Relaxed structures: Ti4NbN4

In Ti4NbN4, every Ti atom was replaced by Zr, Mo or Hf. Each began in the structure of Ti4NbN4, and the atoms and the lattice relaxed within its symmetry.

Ti4NbN4 (I4/m), relaxed in PBEsol (our DFT code):
{"group": "I4/m", "cell": {"a": 6.67, "c": 4.232}, "sites": [["N", "8h", 0.1025, 0.6952, 0], ["Nb", "2a", 0, 0, 0], ["Ti", "8h", 0.1052, 0.6901, 0.5]]}

Ti4NbN4 (I4/m), relaxed in r2SCAN-L (VASP):
{"group": "I4/m", "cell": {"a": 6.719, "c": 4.27}, "sites": [["N", "8h", 0.1022, 0.6945, 0], ["Nb", "2a", 0, 0, 0], ["Ti", "8h", 0.103, 0.6928, 0.5]]}

Ti4NbN4 (I4/m), relaxed in r2SCAN+SOC (our DFT code):
{"group": "I4/m", "cell": {"a": 6.706, "c": 4.266}, "sites": [["N", "8h", 0.1022, 0.6947, 0], ["Nb", "2a", 0, 0, 0], ["Ti", "8h", 0.1035, 0.692, 0.5]]}

Ti4NbN4 (I4/m), relaxed in HSE06 (our DFT code):
{"group": "I4/m", "cell": {"a": 6.661, "c": 4.247}, "sites": [["N", "8h", 0.1024, 0.6946, 0], ["Nb", "2a", 0, 0, 0], ["Ti", "8h", 0.1025, 0.6922, 0.5]]}

Ti4NbN4 (I4/m), relaxed in rev-vdW-DF2 (CP2K):
{"group": "I4/m", "cell": {"a": 6.725, "c": 4.265}, "sites": [["N", "8h", 0.1027, 0.6944, 0], ["Nb", "2a", 0, 0, 0], ["Ti", "8h", 0.1047, 0.691, 0.5]]}

Zr4NbN4 (I4/m), relaxed in r2SCAN+SOC (our DFT code):
{"group": "I4/m", "cell": {"a": 7.112, "c": 4.628}, "sites": [["N", "8h", 0.0987, 0.7011, 0], ["Nb", "2a", 0, 0, 0], ["Zr", "8h", 0.1021, 0.6973, 0.5]]}

Mo4NbN4 (I4/m), relaxed in PBEsol (our DFT code):
{"group": "I4/m", "cell": {"a": 6.725, "c": 4.223}, "sites": [["Mo", "8h", 0.1018, 0.7284, 0.5], ["N", "8h", 0.0875, 0.6872, 0], ["Nb", "2a", 0, 0, 0]]}

Mo4NbN4 (I4/m), relaxed in r2SCAN+SOC (our DFT code):
{"group": "I4/m", "cell": {"a": 6.769, "c": 4.257}, "sites": [["Mo", "8h", 0.0994, 0.7313, 0.5], ["N", "8h", 0.0874, 0.6892, 0], ["Nb", "2a", 0, 0, 0]]}

Hf4NbN4 (I4/m), relaxed in r2SCAN-L (VASP):
{"group": "I4/m", "cell": {"a": 7.051, "c": 4.545}, "sites": [["Hf", "8h", 0.102, 0.6998, 0.5], ["N", "8h", 0.0995, 0.6951, 0], ["Nb", "2a", 0, 0, 0]]}

Hf4NbN4 (I4/m), relaxed in r2SCAN+SOC (our DFT code):
{"group": "I4/m", "cell": {"a": 7.045, "c": 4.55}, "sites": [["Hf", "8h", 0.1018, 0.6996, 0.5], ["N", "8h", 0.0993, 0.6959, 0], ["Nb", "2a", 0, 0, 0]]}

Hf4NbN4 (I4/m), relaxed in HSE06 (our DFT code):
{"group": "I4/m", "cell": {"a": 7.031, "c": 4.552}, "sites": [["Hf", "8h", 0.1013, 0.6993, 0.5], ["N", "8h", 0.0992, 0.6974, 0], ["Nb", "2a", 0, 0, 0]]}

Hf4NbN4 (I4/m), relaxed in rev-vdW-DF2 (CP2K):
{"group": "I4/m", "cell": {"a": 7.046, "c": 4.538}, "sites": [["Hf", "8h", 0.1032, 0.698, 0.5], ["N", "8h", 0.0998, 0.6952, 0], ["Nb", "2a", 0, 0, 0]]}

Zr4NbN4 (I4/m), held on the lattice of Ti4NbN4, relaxed in r2SCAN (our DFT code):
{"group": "I4/m", "cell": {"a": 6.707, "c": 4.264}, "sites": [["N", "8h", 0.0961, 0.7014, 0], ["Nb", "2a", 0, 0, 0], ["Zr", "8h", 0.0971, 0.7045, 0.5]]}

Zr4NbN4 (I4/m), held on the lattice of Ti4NbN4, relaxed in PBEsol (our DFT code):
{"group": "I4/m", "cell": {"a": 6.67, "c": 4.232}, "sites": [["N", "8h", 0.096, 0.7023, 0], ["Nb", "2a", 0, 0, 0], ["Zr", "8h", 0.098, 0.7032, 0.5]]}

Zr4NbN4 (I4/m), held on the lattice of Ti4NbN4, relaxed in r2SCAN+SOC (our DFT code):
{"group": "I4/m", "cell": {"a": 6.706, "c": 4.266}, "sites": [["N", "8h", 0.0962, 0.7014, 0], ["Nb", "2a", 0, 0, 0], ["Zr", "8h", 0.0971, 0.7045, 0.5]]}
